Relaxed structures from a DFT study of Ru on Ti's site in Pb2ZrTiO6 (R3m)

They can include metastable forms and reference structures, such as a clean host or a free molecule. Learned potentials proposed many of the starting structures, and made any amorphous part.

A periodic cell (O36Pb12RuTi5Zr6, charge -4, atomic moments summing to 1.9 μB), relaxed in r2SCAN:
60
Lattice="5.7339 -6.621 -4.7477 -2.867 8.2762 -4.7477 5.7339 6.621 4.7477" pbc="T T T"
O 4.313 2.48 -7.734
Pb 2.922 4.351 -7.174
Ru 2.743 1.005 -5.488
O 4.748 1.064 -5.356
O 5.519 -1.691 -5.282
O 4.353 5.715 -5.281
O 7.202 5.823 -5.263
O 2.741 3.318 -5.151
O 1.42 5.867 -5.091
Pb 0.102 3.452 -4.924
Pb 5.714 3.216 -4.828
Pb -2.815 8.287 -4.738
Zr 5.724 -0.101 -3.881
Zr 8.637 4.922 -3.877
Zr 2.881 4.989 -3.826
O 7.205 9.052 -3.129
O 7.339 -0.912 -2.927
O 5.749 1.677 -2.903
O 1.484 8.921 -2.877
O 4.32 9.006 -2.853
O 0.276 1.679 -2.801
O 7.185 3.928 -2.827
O 4.417 4.013 -2.835
O 8.624 6.565 -2.751
O 3.066 6.707 -2.806
Pb 5.806 7.004 -2.82
O 4.218 -0.886 -2.748
Pb 2.822 1.535 -2.669
O 1.379 4.15 -2.741
Pb -0.08 6.941 -2.57
O 2.984 -3.39 -2.522
Pb 8.631 1.741 -2.534
Ti 5.744 3.356 -1.557
Ti 2.947 -1.666 -1.453
Ti 8.554 -1.685 -1.511
Ti 0.052 3.337 -1.503
Ti 2.882 8.238 -1.473
O 6.494 7.804 -0.811
O 10.082 2.325 -0.66
O 7.132 2.294 -0.632
O 1.503 7.28 -0.589
O 2.813 9.873 -0.568
O 8.515 -0.092 -0.53
O 2.838 -0.022 -0.521
O 4.488 2.453 -0.466
O 5.854 4.919 -0.537
O 4.313 12.402 -0.453
O 1.396 2.618 -0.403
O 4.097 7.37 -0.319
Pb 5.808 0.098 -0.062
Pb 8.563 5.045 -0.08
Pb 2.962 5.186 -0.078
Zr 2.955 1.756 0.754
Zr 8.589 1.862 0.784
Zr 5.85 6.666 0.785
O 4.344 5.671 1.876
O 4.345 10.506 1.864
O 2.997 3.354 1.966
O 7.227 5.557 1.956
Pb 5.682 3.591 2.313

A periodic cell (O78Pb26RuTi12Zr13, charge -2), relaxed in r2SCAN:
130
Lattice="11.4679 -3.3105 4.7477 8.6009 1.6552 -9.4954 2.867 8.2762 9.4954" pbc="T T T"
O 9.971 2.552 -7.604
Ru 8.599 1.654 -6.373
O 12.999 0.711 -5.288
O 7.135 0.701 -5.214
O 10.163 0.882 -5.214
O 8.478 3.409 -5.227
Pb 11.334 3.228 -4.792
Zr 11.463 -0.001 -3.861
Zr 17.186 0.017 -3.893
Zr 8.599 4.967 -3.857
O 12.931 -1.02 -2.864
O 18.601 -0.92 -2.857
O 15.613 -0.761 -2.859
O 17.333 1.778 -2.865
O 12.743 4.197 -2.85
O 5.846 1.746 -2.832
O 11.629 1.745 -2.835
O 10.055 3.97 -2.847
O 7.011 4.209 -2.841
Pb 8.61 1.643 -2.444
Pb 14.334 1.651 -2.438
Pb 11.469 6.628 -2.445
Ti 14.341 -1.659 -1.5
Ti 5.747 3.32 -1.495
Ti 11.483 3.302 -1.491
Ti 17.204 3.3 -1.502
O 2.743 -0.007 -0.567
O 8.475 -0.01 -0.565
O 14.195 0.003 -0.571
O 4.378 2.377 -0.551
O 10.094 2.365 -0.572
O 15.816 2.396 -0.577
O 7.239 2.581 -0.568
O 11.343 4.947 -0.555
O 17.058 4.975 -0.574
O 12.952 7.344 -0.559
O 10.096 7.555 -0.561
O 12.967 2.594 -0.547
O 18.679 2.637 -0.535
Pb 17.375 -0.107 -0.065
Pb 5.737 -0.007 -0.024
Pb 11.496 -0.011 -0.03
Pb 8.6 4.947 -0.027
Pb 14.355 4.923 -0.035
Zr 8.612 1.641 0.878
Zr 14.377 1.621 0.878
Zr 2.884 1.681 0.868
Zr 11.477 6.592 0.868
Zr 17.188 6.618 0.887
O 11.615 -1.559 1.877
O 4.332 0.646 1.879
O 15.789 0.65 1.91
O 10.065 0.661 1.878
O 7.024 0.888 1.87
O 12.761 0.896 1.871
O 2.986 3.424 1.895
O 8.723 3.392 1.871
O 14.5 3.384 1.867
O 20.217 3.433 1.899
O 7.179 5.6 1.883
O 12.93 5.597 1.891
O 18.65 5.63 1.879
O 9.871 5.835 1.881
O 15.628 5.827 1.887
O 11.572 8.286 1.901
Pb 8.595 -1.67 2.302
Pb 14.382 -1.654 2.304
Pb 5.756 3.336 2.316
Pb 11.501 3.295 2.314
Pb 17.182 3.312 2.315
Pb 8.704 8.321 2.358
Pb 14.24 8.367 2.353
Ti 5.722 0.006 3.249
Ti 14.337 4.976 3.246
Ti 11.477 -0.002 3.253
Ti 8.616 4.964 3.251
Ti 20.071 4.957 3.254
O 10.106 -0.933 4.172
O 7.23 -0.715 4.173
O 12.962 -0.74 4.179
O 11.367 1.647 4.186
O 5.623 1.652 4.177
O 17.098 1.654 4.197
O 7.226 4.016 4.176
O 12.974 4.003 4.17
O 18.698 4.043 4.194
O 10.09 4.213 4.174
O 15.831 4.213 4.183
O 4.367 4.255 4.175
O 8.463 6.584 4.209
O 14.261 6.581 4.209
O 19.959 6.628 4.177
Pb 8.596 1.695 4.709
Pb 14.339 1.7 4.724
Pb 5.739 6.615 4.716
Pb 17.181 6.625 4.722
Pb 11.458 6.768 4.713
Zr 5.698 3.298 5.62
Zr 11.474 3.331 5.631
Zr 17.22 3.321 5.637
Zr 8.601 8.267 5.639
O 7.177 2.334 6.611
O 12.938 2.359 6.629
O 9.875 2.575 6.625
O 15.629 2.558 6.622
O 5.855 5.053 6.622
O 11.597 5.068 6.634
O 17.329 5.06 6.64
O 4.292 7.261 6.642
O 6.976 7.511 6.637
O 10.044 7.269 6.657
O 12.756 7.497 6.661
Pb 11.451 -0.1 7.104
Pb 8.587 4.939 7.062
Pb 14.344 4.972 7.058
Ti 14.325 1.657 7.999
Ti 5.733 6.619 8.004
Ti 11.465 6.602 8.006
O 14.236 3.322 8.933
O 10.09 5.675 8.941
O 15.814 5.701 8.938
O 7.22 5.894 8.939
O 12.946 5.881 8.949
O 12.962 0.785 8.96
O 18.651 5.874 8.959
Pb 11.465 3.305 9.467
Zr 14.338 4.964 10.375
O 12.752 4.219 11.387
O 8.759 6.712 11.376
Pb 14.341 4.965 14.221

A periodic cell (O78Pb26RuTi12Zr13, atomic moments summing to 1.9 μB), relaxed in r2SCAN:
130
Lattice="11.4679 -3.3105 4.7477 8.6009 1.6552 -9.4954 2.867 8.2762 9.4954" pbc="T T T"
O 9.947 2.432 -7.574
Ru 8.594 1.649 -6.351
O 7.191 0.839 -5.309
O 10.09 0.834 -5.269
O 12.924 0.809 -5.303
O 15.78 0.827 -5.316
O 8.639 3.351 -5.265
Pb 11.394 3.265 -4.78
Zr 11.462 0.006 -3.865
Zr 17.191 0.008 -3.872
Zr 8.605 4.953 -3.863
O 12.989 -0.891 -2.864
O 15.677 -0.877 -2.873
O 18.707 -0.848 -2.856
O 5.74 1.752 -2.87
O 17.196 1.764 -2.868
O 7.076 4.094 -2.856
O 12.814 4.087 -2.853
O 11.485 1.751 -2.84
O 10.128 4.098 -2.842
Pb 8.607 1.654 -2.447
Pb 14.327 1.662 -2.427
Pb 11.464 6.603 -2.434
Ti 14.334 -1.65 -1.497
Ti 5.734 3.303 -1.496
Ti 11.472 3.305 -1.489
Ti 17.196 3.312 -1.495
O 2.843 -0.003 -0.56
O 8.6 -0.001 -0.57
O 14.335 -0.001 -0.566
O 4.29 2.469 -0.558
O 7.166 2.476 -0.568
O 10.03 2.479 -0.563
O 15.763 2.482 -0.565
O 18.63 2.502 -0.555
O 11.473 4.965 -0.551
O 17.189 4.973 -0.57
O 10.045 7.46 -0.563
O 12.888 7.453 -0.568
O 12.904 2.482 -0.549
Pb 5.739 -0.01 -0.024
Pb 11.47 0.004 -0.026
Pb 17.236 -0.004 -0.029
Pb 14.343 4.95 -0.024
Pb 8.598 4.952 -0.027
Zr 14.342 1.646 0.888
Zr 2.873 1.654 0.878
Zr 8.601 1.651 0.879
Zr 11.47 6.601 0.88
Zr 17.202 6.618 0.885
O 11.47 -1.564 1.884
O 4.381 0.77 1.885
O 7.079 0.773 1.874
O 10.119 0.769 1.88
O 12.82 0.765 1.886
O 15.858 0.765 1.882
O 2.86 3.402 1.885
O 8.592 3.408 1.88
O 14.347 3.401 1.885
O 20.077 3.412 1.888
O 9.943 5.737 1.878
O 12.992 5.729 1.885
O 15.684 5.74 1.883
O 18.725 5.742 1.879
O 7.256 5.751 1.881
O 11.487 8.345 1.89
Pb 8.602 -1.655 2.314
Pb 14.331 -1.657 2.318
Pb 5.731 3.308 2.327
Pb 11.471 3.304 2.323
Pb 17.211 3.3 2.317
Pb 8.546 8.244 2.308
Pb 14.334 8.251 2.345
Ti 20.068 4.958 3.25
Ti 5.736 -0.002 3.254
Ti 11.467 -0.003 3.255
Ti 8.603 4.96 3.254
Ti 14.336 4.954 3.252
O 10.037 -0.847 4.178
O 12.892 -0.848 4.189
O 17.203 1.646 4.185
O 5.743 1.655 4.178
O 11.466 1.65 4.183
O 4.304 4.145 4.179
O 7.163 4.14 4.181
O 10.034 4.131 4.178
O 12.9 4.124 4.18
O 15.773 4.124 4.18
O 18.636 4.133 4.184
O 8.602 6.627 4.176
O 14.349 6.602 4.194
O 20.089 6.62 4.18
Pb 8.592 1.67 4.726
Pb 14.324 1.656 4.727
Pb 5.731 6.61 4.722
Pb 17.187 6.624 4.724
Pb 11.48 6.653 4.72
Zr 5.715 3.303 5.633
Zr 11.467 3.315 5.634
Zr 17.195 3.303 5.627
Zr 8.595 8.272 5.63
O 7.248 2.44 6.627
O 9.943 2.442 6.63
O 12.986 2.433 6.628
O 15.676 2.428 6.625
O 5.729 5.067 6.626
O 11.469 5.068 6.625
O 17.214 5.057 6.629
O 4.385 7.4 6.631
O 7.083 7.408 6.632
O 10.124 7.401 6.621
O 12.819 7.391 6.636
Pb 11.454 0.009 7.093
Pb 8.599 4.963 7.067
Pb 14.335 4.977 7.062
Ti 14.334 1.658 8.002
Ti 5.729 6.616 8.004
Ti 11.468 6.619 7.998
O 12.898 0.851 8.942
O 14.342 3.316 8.925
O 7.164 5.795 8.93
O 10.027 5.793 8.924
O 12.901 5.79 8.929
O 15.77 5.791 8.928
O 18.647 5.793 8.921
Pb 11.47 3.297 9.473
Zr 14.336 4.963 10.37
O 12.823 4.089 11.381
O 8.608 6.718 11.376
Pb 14.3 4.943 14.134

A periodic cell (O78Pb26RuTi12Zr13, charge +2, atomic moments summing to 1.8 μB), relaxed in r2SCAN:
130
Lattice="11.4679 -3.3105 4.7477 8.6009 1.6552 -9.4954 2.867 8.2762 9.4954" pbc="T T T"
O 9.92 2.432 -7.556
Ru 8.603 1.647 -6.35
O 9.971 0.838 -5.351
O 12.883 0.82 -5.331
O 15.775 0.807 -5.305
O 7.243 0.852 -5.349
O 8.594 3.261 -5.33
Pb 11.499 3.327 -4.768
Zr 11.497 -0.014 -3.861
Zr 17.199 -0.001 -3.871
Zr 8.605 4.967 -3.858
O 12.985 -0.895 -2.869
O 15.686 -0.886 -2.879
O 5.739 1.746 -2.881
O 11.471 1.746 -2.874
O 17.199 1.745 -2.871
O 7.081 4.085 -2.868
O 10.124 4.083 -2.868
O 12.819 4.083 -2.868
O 18.749 -0.874 -2.817
Pb 8.605 1.645 -2.442
Pb 14.339 1.658 -2.431
Pb 11.469 6.606 -2.439
Ti 14.345 -1.658 -1.495
Ti 5.737 3.292 -1.502
Ti 11.464 3.3 -1.494
Ti 17.196 3.299 -1.494
O 2.824 -0.009 -0.554
O 8.603 -0.001 -0.575
O 14.348 -0.011 -0.565
O 4.285 2.466 -0.562
O 7.16 2.467 -0.568
O 10.031 2.475 -0.566
O 12.903 2.473 -0.567
O 15.775 2.464 -0.562
O 18.644 2.461 -0.574
O 11.469 4.965 -0.556
O 17.206 4.956 -0.567
O 10.052 7.464 -0.565
O 12.884 7.462 -0.563
Pb 5.741 -0.006 -0.035
Pb 11.467 0.001 -0.03
Pb 17.182 0.018 -0.02
Pb 8.606 4.945 -0.04
Pb 14.335 4.956 -0.036
Zr 8.6 1.647 0.883
Zr 2.88 1.65 0.872
Zr 14.329 1.652 0.885
Zr 11.467 6.604 0.877
Zr 17.224 6.603 0.869
O 11.466 -1.575 1.887
O 4.383 0.771 1.879
O 7.078 0.754 1.878
O 10.113 0.758 1.881
O 12.819 0.762 1.888
O 15.856 0.764 1.87
O 2.871 3.395 1.875
O 8.59 3.409 1.878
O 14.345 3.413 1.879
O 20.08 3.395 1.882
O 9.944 5.74 1.873
O 12.984 5.733 1.876
O 18.732 5.738 1.886
O 7.26 5.769 1.88
O 15.667 5.78 1.877
O 11.472 8.385 1.898
Pb 8.617 -1.656 2.311
Pb 14.325 -1.652 2.31
Pb 5.735 3.298 2.319
Pb 11.469 3.3 2.308
Pb 17.215 3.291 2.313
Pb 8.47 8.165 2.261
Pb 14.476 8.179 2.274
Ti 11.467 -0.009 3.249
Ti 8.603 4.951 3.249
Ti 14.331 4.953 3.247
Ti 5.745 -0.003 3.251
Ti 20.073 4.96 3.253
O 10.043 -0.861 4.185
O 12.884 -0.861 4.192
O 5.732 1.643 4.186
O 11.465 1.646 4.181
O 17.197 1.641 4.177
O 4.298 4.123 4.185
O 7.161 4.139 4.177
O 10.034 4.135 4.182
O 12.898 4.136 4.182
O 15.773 4.142 4.175
O 18.641 4.13 4.184
O 8.609 6.631 4.168
O 14.325 6.628 4.169
O 20.103 6.612 4.192
Pb 8.601 1.647 4.715
Pb 14.33 1.635 4.712
Pb 5.714 6.602 4.718
Pb 11.474 6.594 4.731
Pb 17.222 6.602 4.709
Zr 5.745 3.308 5.636
Zr 11.468 3.306 5.619
Zr 17.181 3.289 5.614
Zr 8.572 8.257 5.636
O 7.267 2.428 6.629
O 9.971 2.397 6.631
O 12.96 2.39 6.629
O 15.666 2.425 6.627
O 17.237 5.049 6.623
O 5.732 5.063 6.633
O 11.467 5.071 6.606
O 4.379 7.395 6.633
O 7.082 7.405 6.638
O 10.123 7.403 6.607
O 12.815 7.404 6.608
Pb 11.47 0.116 7.051
Pb 8.597 4.965 7.064
Pb 14.343 4.965 7.061
Ti 14.343 1.643 7.997
Ti 5.728 6.611 8.005
Ti 11.471 6.626 7.993
O 12.894 0.802 8.919
O 14.328 3.299 8.921
O 7.162 5.789 8.934
O 10.033 5.794 8.918
O 12.905 5.788 8.913
O 15.78 5.777 8.919
O 18.665 5.789 8.91
Pb 11.481 3.309 9.467
Zr 14.339 4.96 10.359
O 12.826 4.087 11.379
O 8.566 6.703 11.379
Pb 14.335 4.936 14.056

A periodic cell (O78Pb26RuTi12Zr13, charge +4), relaxed in r2SCAN:
130
Lattice="11.4679 -3.3105 4.7477 8.6009 1.6552 -9.4954 2.867 8.2762 9.4954" pbc="T T T"
O 9.792 2.566 -7.585
Ru 8.596 1.652 -6.377
O 7.363 0.738 -5.359
O 10.02 1.046 -5.389
O 8.436 3.196 -5.378
O 12.927 0.717 -5.326
O 15.815 0.904 -5.287
Pb 11.512 3.341 -4.755
Zr 17.176 0.014 -3.876
Zr 11.533 -0.032 -3.844
Zr 8.6 5.012 -3.841
O 15.614 -0.762 -2.867
O 11.579 1.74 -2.87
O 17.311 1.744 -2.866
O 5.872 1.755 -2.888
O 10.043 3.963 -2.885
O 7.01 4.208 -2.87
O 12.739 4.184 -2.883
O 18.659 -1.059 -2.783
O 12.912 -1.032 -2.843
Pb 8.608 1.642 -2.446
Pb 14.364 1.681 -2.438
Pb 11.477 6.637 -2.449
Ti 14.336 -1.636 -1.475
Ti 5.745 3.289 -1.506
Ti 11.451 3.298 -1.493
Ti 17.197 3.296 -1.485
O 8.481 0.011 -0.578
O 4.32 2.378 -0.569
O 10.076 2.383 -0.56
O 7.198 2.57 -0.556
O 12.945 2.583 -0.558
O 18.713 2.553 -0.585
O 10.098 7.573 -0.551
O 2.649 -0.012 -0.532
O 14.229 -0.006 -0.549
O 15.838 2.363 -0.546
O 11.348 4.966 -0.549
O 17.102 4.952 -0.545
O 12.947 7.347 -0.533
Pb 5.77 -0.026 -0.045
Pb 11.448 0.009 -0.036
Pb 17.139 0.025 -0.018
Pb 8.586 4.954 -0.048
Pb 14.3 4.979 -0.045
Zr 2.916 1.663 0.862
Zr 8.594 1.654 0.893
Zr 14.308 1.675 0.892
Zr 11.443 6.606 0.858
Zr 17.218 6.604 0.873
O 11.573 -1.596 1.915
O 10.039 0.642 1.892
O 4.312 0.678 1.896
O 15.784 0.657 1.851
O 7.011 0.862 1.891
O 12.758 0.856 1.909
O 2.97 3.397 1.871
O 8.693 3.409 1.895
O 14.473 3.431 1.892
O 20.195 3.407 1.895
O 12.878 5.613 1.88
O 18.65 5.64 1.901
O 7.187 5.673 1.88
O 9.88 5.842 1.876
O 15.565 5.947 1.889
O 11.631 8.417 1.958
Pb 8.622 -1.666 2.296
Pb 14.303 -1.616 2.279
Pb 5.759 3.287 2.312
Pb 17.205 3.276 2.302
Pb 11.453 3.365 2.289
Pb 8.4 8.183 2.265
Pb 14.515 8.167 2.262
Ti 5.739 0.001 3.256
Ti 11.455 0.019 3.252
Ti 8.588 4.97 3.251
Ti 14.315 4.96 3.26
Ti 20.066 4.973 3.277
O 10.101 -0.991 4.199
O 12.901 -0.79 4.205
O 5.623 1.642 4.198
O 11.331 1.638 4.204
O 17.061 1.645 4.173
O 12.946 4.046 4.197
O 18.685 4.038 4.195
O 7.208 4.06 4.192
O 4.339 4.221 4.195
O 10.074 4.251 4.19
O 15.81 4.273 4.197
O 19.932 6.607 4.221
O 8.474 6.658 4.162
O 14.148 6.654 4.168
Pb 11.553 -3.2 4.443
Pb 14.322 1.636 4.702
Pb 8.593 1.66 4.713
Pb 5.681 6.596 4.711
Pb 11.479 6.594 4.728
Pb 17.274 6.581 4.68
Zr 5.745 3.313 5.644
Zr 11.448 3.323 5.614
Zr 17.164 3.283 5.608
Zr 8.534 8.25 5.66
O 12.851 2.26 6.644
O 9.893 2.517 6.633
O 15.575 2.541 6.628
O 17.412 5.039 6.636
O 5.831 5.068 6.646
O 11.59 5.081 6.61
O 10.042 7.296 6.609
O 12.734 7.54 6.582
O 7.19 2.327 6.655
O 4.272 7.281 6.663
O 6.99 7.53 6.659
Pb 11.513 0.189 7.021
Pb 14.321 4.977 7.043
Pb 8.589 4.943 7.064
Ti 14.348 1.644 8.007
Ti 5.715 6.605 8.022
Ti 11.454 6.639 7.986
O 12.947 0.668 8.919
O 14.201 3.286 8.934
O 10.085 5.719 8.934
O 15.848 5.673 8.937
O 7.204 5.894 8.941
O 12.954 5.905 8.908
O 18.743 5.927 8.923
Pb 11.454 3.341 9.463
Zr 14.321 4.963 10.352
O 12.742 4.218 11.397
O 8.657 6.71 11.381

A periodic cell (O78Pb26RuTi12Zr13, charge -4, atomic moments summing to 1.9 μB), relaxed in r2SCAN:
130
Lattice="11.4679 -3.3105 4.7477 8.6009 1.6552 -9.4954 2.867 8.2762 9.4954" pbc="T T T"
Pb 8.614 1.667 -9.358
O 10.77 1.133 -5.513
Ru 8.778 1.275 -5.461
O 6.769 0.947 -5.358
O 13.238 0.605 -5.186
O 8.296 3.467 -5.22
Pb 11.472 3.386 -4.824
Zr 11.48 0.026 -3.903
Zr 17.12 0.097 -3.919
Zr 8.595 4.996 -3.828
O 18.548 -0.935 -3.009
O 12.908 -1.019 -2.907
O 15.617 -0.779 -2.85
O 5.888 1.778 -2.85
O 12.766 4.198 -2.865
O 11.582 1.741 -2.824
O 17.312 1.773 -2.798
O 10.025 3.96 -2.83
O 6.973 4.274 -2.811
Pb 8.671 1.53 -2.742
Pb 14.293 1.738 -2.427
Pb 11.458 6.677 -2.42
Ti 14.321 -1.659 -1.485
Ti 5.782 3.332 -1.489
Ti 11.447 3.314 -1.483
Ti 17.233 3.3 -1.478
O 14.136 0.038 -0.588
O 4.394 2.353 -0.581
O 15.783 2.452 -0.559
O 12.994 2.641 -0.583
O 11.347 4.988 -0.601
O 17.026 5.01 -0.58
O 12.929 7.352 -0.562
O 2.781 -0.017 -0.522
O 10.029 7.518 -0.509
O 8.449 -0.131 -0.392
O 10.209 2.428 -0.4
O 7.159 2.692 -0.432
O 18.629 2.715 -0.43
Pb 17.343 -0.101 -0.107
Pb 5.835 -0.034 -0.055
Pb 11.502 0.017 -0.045
Pb 14.381 4.911 -0.049
Pb 8.583 4.956 -0.011
Zr 8.61 1.663 0.813
Zr 14.365 1.647 0.877
Zr 2.951 1.716 0.855
Zr 11.483 6.574 0.882
Zr 17.201 6.608 0.892
O 1.301 1.048 1.74
O 6.974 0.943 1.838
O 12.694 0.947 1.822
O 11.568 -1.523 1.872
O 9.992 0.674 1.942
O 3.006 3.431 1.901
O 8.675 3.38 1.895
O 14.466 3.396 1.891
O 20.204 3.443 1.921
O 7.179 5.608 1.894
O 12.927 5.587 1.881
O 18.661 5.621 1.857
O 9.902 5.776 1.912
O 15.641 5.822 1.924
O 11.549 8.28 1.901
O 4.261 0.595 1.951
O 15.701 0.647 1.953
Pb 14.375 8.392 2.133
Pb 8.84 8.528 2.161
Pb 8.671 -1.562 2.254
Pb 14.403 -1.596 2.297
Pb 11.442 3.276 2.311
Pb 17.199 3.297 2.327
Pb 5.852 3.362 2.275
Ti 5.744 0.016 3.254
Ti 11.485 0.015 3.27
Ti 8.63 5.011 3.273
Ti 14.315 4.981 3.259
Ti 20.062 4.99 3.27
O 13.033 -0.661 4.116
O 7.342 -0.633 4.081
O 10.143 -0.913 4.212
O 5.599 1.651 4.19
O 11.375 1.654 4.203
O 17.043 1.687 4.202
O 7.207 4.035 4.17
O 12.953 4.004 4.187
O 10.011 4.105 4.202
O 18.653 4.051 4.18
O 15.778 4.236 4.23
O 4.349 4.261 4.194
O 14.153 6.615 4.197
O 19.891 6.635 4.176
O 8.532 6.581 4.268
Pb 14.36 1.739 4.722
Pb 8.633 1.804 4.683
Pb 5.687 6.649 4.722
Pb 17.171 6.637 4.705
Pb 11.537 6.771 4.652
Zr 5.715 3.338 5.616
Zr 11.487 3.333 5.662
Zr 17.213 3.349 5.66
Zr 8.57 8.256 5.652
O 7.177 2.363 6.611
O 12.961 2.381 6.646
O 15.647 2.553 6.65
O 5.84 5.076 6.626
O 4.326 7.301 6.625
O 9.865 2.584 6.654
O 11.54 5.014 6.737
O 17.278 5.068 6.684
O 10.103 7.384 6.665
O 12.835 7.426 6.741
O 7.001 7.503 6.675
Pb 11.447 -0.376 7.044
Pb 8.615 4.91 7.067
Pb 14.324 5.037 7.071
Ti 14.313 1.667 8.008
Ti 5.737 6.639 8.023
Ti 11.466 6.6 8.01
O 10.02 5.689 8.92
O 15.718 5.756 8.924
O 12.963 0.76 8.984
O 14.248 3.313 8.967
O 12.889 5.809 9.003
O 7.179 5.875 8.963
O 18.484 5.871 9.081
Pb 11.48 3.307 9.454
Zr 14.32 4.981 10.406
O 12.773 4.174 11.424
O 8.753 6.728 11.352

A periodic cell (O78Pb26RuTi12Zr13, charge -1, atomic moments summing to 0.9 μB), relaxed in r2SCAN:
130
Lattice="11.4679 -3.3105 4.7477 8.6009 1.6552 -9.4954 2.867 8.2762 9.4954" pbc="T T T"
O 9.955 2.53 -7.627
Ru 8.594 1.658 -6.366
O 12.963 0.737 -5.305
O 10.095 0.849 -5.271
O 8.464 3.36 -5.271
O 7.13 0.706 -5.227
Pb 11.415 3.284 -4.788
Zr 11.458 0.006 -3.878
Zr 17.188 0.007 -3.884
Zr 8.596 4.956 -3.873
O 12.921 -0.976 -2.87
O 18.632 -0.95 -2.859
O 15.615 -0.785 -2.87
O 17.301 1.75 -2.865
O 11.556 1.751 -2.866
O 10.057 3.989 -2.869
O 7.013 4.186 -2.854
O 12.749 4.165 -2.876
O 5.788 1.751 -2.847
Pb 8.649 1.653 -2.455
Pb 14.341 1.642 -2.436
Pb 11.47 6.639 -2.444
Ti 14.331 -1.661 -1.497
Ti 5.743 3.309 -1.499
Ti 11.477 3.312 -1.495
Ti 17.191 3.311 -1.497
O 2.773 -0.006 -0.571
O 8.506 -0.011 -0.563
O 14.223 0.004 -0.578
O 4.347 2.402 -0.562
O 10.069 2.396 -0.581
O 15.799 2.41 -0.576
O 7.212 2.558 -0.572
O 12.938 2.56 -0.567
O 18.67 2.581 -0.561
O 11.369 4.956 -0.558
O 17.098 4.963 -0.567
O 12.936 7.368 -0.566
O 10.08 7.523 -0.574
Pb 17.312 -0.069 -0.052
Pb 5.742 -0.013 -0.03
Pb 11.482 -0.008 -0.035
Pb 8.587 4.955 -0.028
Pb 14.332 4.955 -0.024
Zr 8.603 1.645 0.873
Zr 14.355 1.637 0.878
Zr 2.88 1.675 0.868
Zr 11.463 6.614 0.87
Zr 17.191 6.614 0.889
O 11.544 -1.564 1.874
O 4.338 0.673 1.876
O 10.068 0.689 1.88
O 15.795 0.695 1.898
O 7.032 0.857 1.875
O 12.761 0.854 1.867
O 2.961 3.423 1.877
O 8.687 3.4 1.867
O 14.426 3.399 1.866
O 20.163 3.412 1.883
O 7.186 5.639 1.884
O 12.92 5.642 1.88
O 18.66 5.647 1.882
O 9.881 5.822 1.881
O 15.622 5.818 1.881
O 11.524 8.336 1.897
Pb 8.631 -1.669 2.301
Pb 14.397 -1.652 2.301
Pb 5.736 3.321 2.311
Pb 11.487 3.313 2.313
Pb 17.203 3.287 2.314
Pb 14.319 8.347 2.33
Pb 8.652 8.287 2.362
Ti 5.741 0.002 3.245
Ti 11.475 0.004 3.248
Ti 8.603 4.957 3.249
Ti 14.334 4.971 3.249
Ti 20.064 4.959 3.252
O 10.086 -0.924 4.175
O 7.215 -0.756 4.177
O 12.938 -0.778 4.169
O 5.641 1.645 4.175
O 11.389 1.644 4.184
O 17.111 1.654 4.189
O 7.205 4.032 4.173
O 12.941 4.04 4.169
O 18.675 4.06 4.185
O 4.344 4.206 4.17
O 10.064 4.182 4.171
O 15.804 4.196 4.176
O 8.468 6.582 4.207
O 14.252 6.598 4.195
O 19.987 6.619 4.177
Pb 11.5 -3.271 4.667
Pb 8.612 1.681 4.719
Pb 14.338 1.68 4.713
Pb 5.756 6.622 4.715
Pb 17.19 6.629 4.721
Pb 11.468 6.746 4.702
Zr 5.719 3.3 5.625
Zr 11.467 3.331 5.629
Zr 17.206 3.315 5.633
Zr 8.613 8.272 5.632
O 7.194 2.34 6.62
O 12.938 2.359 6.626
O 9.893 2.525 6.619
O 15.627 2.526 6.62
O 5.821 5.053 6.62
O 11.561 5.066 6.63
O 17.28 5.067 6.628
O 4.306 7.292 6.644
O 6.994 7.483 6.627
O 12.752 7.487 6.642
O 10.04 7.278 6.664
Pb 11.46 -0.016 7.085
Pb 8.609 4.977 7.06
Pb 14.338 4.976 7.054
Ti 14.33 1.659 7.997
Ti 5.736 6.622 7.996
Ti 11.463 6.609 8
O 12.943 0.776 8.939
O 14.25 3.31 8.93
O 10.078 5.693 8.942
O 15.793 5.727 8.933
O 18.631 5.847 8.948
O 7.21 5.862 8.927
O 12.937 5.857 8.932
Pb 11.454 3.305 9.462
Zr 14.337 4.961 10.368
O 12.757 4.177 11.372
O 8.703 6.713 11.37
